Computed properties of K2NaLiTeSe (I212121)

This crystal was derived from K2NaLiTe2 (P-4m2) by replacing 50% of the Te by Se in an ordered pattern.

How was it computed?
Our DFT code relaxed the cell in r2SCAN, with our DFT code's soft PAW datasets, plane waves to 500 eV, Gaussian smearing of 0.02 eV. That geometry also served for G0W0@r2SCAN (VASP). A copy was also relaxed with PBEsol (our DFT code).

Computing times, on virtual CPUs of a shared AMD EPYC server
Method | k-points | One run
r2SCAN (our DFT code) | 4×4×4 | 78 s on 1 CPU
PBEsol (our DFT code) | 4×4×4 | 80 s on 1 CPU
r2SCAN+D4 (our DFT code) | 4×4×4 | 39 s on 1 CPU
HSE06 (our DFT code) | 2×2×2 | 44 s on 1 CPU
DSH (our DFT code) | 2×2×2 | 70 s on 1 CPU
G0W0@r2SCAN (VASP) | 2×2×2 | not given
evGW0@r2SCAN (VASP) | 2×2×2 | not given
One run is the wall time to compute the 12-atom cell from scratch, at fixed geometry with those k-points, plus any analysis of its bands, orbitals and charges, which differs between methods. One run of DSH (our DFT code) leaves out the run for its permittivity.

The G0W0@r2SCAN gap is rough, as its basis and k-mesh aren't fully converged. Spin-orbit coupling is left out of the properties listed below, though the crystal holds Te.

Where are the atoms?
The crystal is orthorhombic, I212121 (No. 24), with a = 6.785 Å, b = 6.846 Å, c = 15.444 Å. Its sites are Li 4b (1/4, 0.016, 0); Na 4b (1/4, 0.490, 0); K 4c (0, 1/4, 0.6766), 4c (0, 1/4, 0.1666); Se 4c (0, 1/4, 0.9002); Te 4c (0, 1/4, 0.3903).

What does the calculation predict?
Property | r2SCAN | G0W0@r2SCAN | PBEsol
Band gap (eV) | 2.85 | 4.01 | 2.22
Formation energy (eV/atom) | −1.265 | n/a | −1.058
Volume per atom (Å³) | 29.89 | n/a | 29.15
Mean static permittivity | 10.0 | n/a | 10.7
Bulk modulus (GPa) | n/a | n/a | 21

In r2SCAN the gap is direct in this ordered cell; the valence edge is mainly Te p and Se p. The self-consistent evGW0@r2SCAN in the program VASP gives a band gap of 4.02 eV. AK13 in the program VASP disagrees on the band gap, giving 5.53 eV.

What is known of its stability?
At 0 K, r2SCAN finds no imaginary vibration at the zone centre. Its r2SCAN energy of mixing from K2NaLiTe2 and K2NaLiSe2 in the P-4m2 structure is +12 meV/atom.